Sn5Si4Ge (Cm)

This crystal was derived from SnGe (Cm; itself made from Sn by substitution) by replacing 80% of the Ge by Si in an ordered pattern.

How was it computed?
The geometry is from r2SCAN (our DFT code, 500 eV cutoff) under symmetry constraints. Values from the machine-learned potential SevenNet-0 follow a separate relaxation.

Computing times, on virtual CPUs of a shared AMD EPYC server
Method | k-points | One run
r2SCAN (our DFT code) | 7×5×7 | 1.7 min on 1 CPU
r2SCAN (VASP) | 7×5×7 | not given
mBEEF (VASP) | 7×5×7 | not given
HSEsol (our DFT code) | 7×5×7 | 5 min on 8 CPUs
HSE06 (our DFT code) | 7×5×7 | 4.8 min on 8 CPUs
SevenNet-0 | n/a | under 1 s on 1 CPU
One run is the wall time to compute the 10-atom cell from scratch, at fixed geometry with those k-points, plus any analysis of its bands, orbitals and charges, which differs between methods.

The density of states is a broadened average over interpolated bands, and can be 20% or more from the value at the Fermi level itself.

Where are the atoms?
data_Sn5Si4Ge
_symmetry_space_group_name_H-M 'Cm'
_symmetry_Int_Tables_number 8
_cell_length_a 22.136
_cell_length_b 4.224
_cell_length_c 6.061
_cell_angle_alpha 90
_cell_angle_beta 105.58
_cell_angle_gamma 90
loop_
_atom_site_label
_atom_site_fract_x
_atom_site_fract_y
_atom_site_fract_z
Si1 0.6974 0 0.9307
Si2 0.2001 0 0.7285
Ge1 0.4951 0 0.7289
Si3 0.9991 0 0.5161
Si4 0.4065 0 0.8895
Sn1 0.7957 0 0.2781
Sn2 0.1009 0 0.3801
Sn3 0.5977 0 0.0804
Sn4 0.9078 0 0.1411
Sn5 0.2996 0 0.5767

What does the calculation predict?
Method | Formation energy (eV/atom) | Volume per atom (Å³) | Bulk modulus (GPa) | Density of states within 0.4 eV of E_F (states/eV per atom)
r2SCAN | 0.138 | 27.29 | n/a | 0.07
SevenNet-0 | 0.120 | 27.62 | 54 | n/a

It has no band gap in r2SCAN.

What is known of its stability?
At 0 K, SevenNet-0 finds no imaginary vibration in a supercell of 80 atoms. In r2SCAN it is unstable against its elements.